Relaxed structures: Si2P2O

Films of Si2P2O with (010) faces were cut to different thicknesses. Each has the bulk's composition, and bare surfaces. Indices refer to the conventional cell of the ordered crystal (Cmc21). The in-plane lattice was held at the bulk's, and all atoms relaxed.

The (010) surface of Si2P2O (Cmc21), 6.4 Å film, relaxed in PBE (Quantum ESPRESSO):
20
Lattice="10.0855 0 0 0 5.9069 0 0 0 17.2829" pbc="T T F"
P 3.491 0.852 7.206
P 6.595 0.852 7.206
O 0 1.047 7.192
P 1.552 3.806 7.206
P 8.533 3.806 7.206
O 5.043 4 7.192
Si 1.452 1.556 7.84
Si 8.633 1.556 7.84
Si 3.59 4.51 7.84
Si 6.495 4.51 7.84
Si 3.59 1.556 9.443
Si 6.495 1.556 9.443
Si 1.452 4.51 9.443
Si 8.633 4.51 9.443
P 1.552 0.852 10.077
P 8.533 0.852 10.077
O 5.043 1.047 10.091
P 3.491 3.806 10.077
P 6.595 3.806 10.077
O 0 4 10.091

The (010) surface of Si2P2O (Cmc21), 9.5 Å film, relaxed in PBE (Quantum ESPRESSO):
30
Lattice="10.0855 0 0 0 5.9069 0 0 0 20.465" pbc="T T F"
P 1.75 3.831 6.254
P 8.336 3.831 6.254
O 0 1.197 6.993
Si 1.518 1.882 7.04
Si 8.567 1.882 7.04
O 5.043 4.074 7.128
P 3.378 0.759 7.535
P 6.707 0.759 7.535
Si 3.453 4.346 7.587
Si 6.632 4.346 7.587
Si 3.512 1.448 9.696
Si 6.574 1.448 9.696
P 3.414 3.719 9.779
P 6.671 3.719 9.779
O 5.043 1.022 10.217
O 0 3.975 10.248
P 1.629 0.766 10.686
P 8.457 0.766 10.686
Si 1.531 4.401 10.769
Si 8.555 4.401 10.769
Si 1.589 1.393 12.878
Si 8.496 1.393 12.878
P 1.665 3.713 12.93
P 8.421 3.713 12.93
O 0 1.121 13.337
Si 3.524 4.836 13.425
Si 6.561 4.836 13.425
O 5.043 4.15 13.472
P 3.293 0.878 14.211
P 6.792 0.878 14.211

The (010) surface of Si2P2O (Cmc21), 12.7 Å film, relaxed in PBE (Quantum ESPRESSO):
40
Lattice="10.0855 0 0 0 5.9069 0 0 0 23.6472" pbc="T T F"
P 1.761 3.851 6.225
P 8.324 3.851 6.225
O 0 1.226 6.98
Si 1.52 1.909 7.02
Si 8.566 1.909 7.02
O 5.043 4.099 7.129
P 3.367 0.777 7.544
P 6.719 0.777 7.544
Si 3.45 4.364 7.58
Si 6.636 4.364 7.58
Si 3.512 1.475 9.699
Si 6.574 1.475 9.699
P 3.412 3.74 9.771
P 6.673 3.74 9.771
O 5.043 1.048 10.21
O 0 4.004 10.268
P 1.642 0.779 10.706
P 8.444 0.779 10.706
Si 1.541 4.411 10.78
Si 8.544 4.411 10.78
Si 1.541 1.458 12.867
Si 8.544 1.458 12.867
P 1.642 3.732 12.941
P 8.444 3.732 12.941
O 0 1.05 13.379
O 5.043 4.001 13.437
P 3.412 0.787 13.876
P 6.673 0.787 13.876
Si 3.512 4.429 13.948
Si 6.574 4.429 13.948
Si 3.45 1.41 16.067
Si 6.636 1.41 16.067
P 3.367 3.731 16.103
P 6.719 3.731 16.103
O 5.043 1.145 16.519
Si 1.52 4.862 16.627
Si 8.566 4.862 16.627
O 0 4.179 16.667
P 1.761 0.898 17.422
P 8.324 0.898 17.422
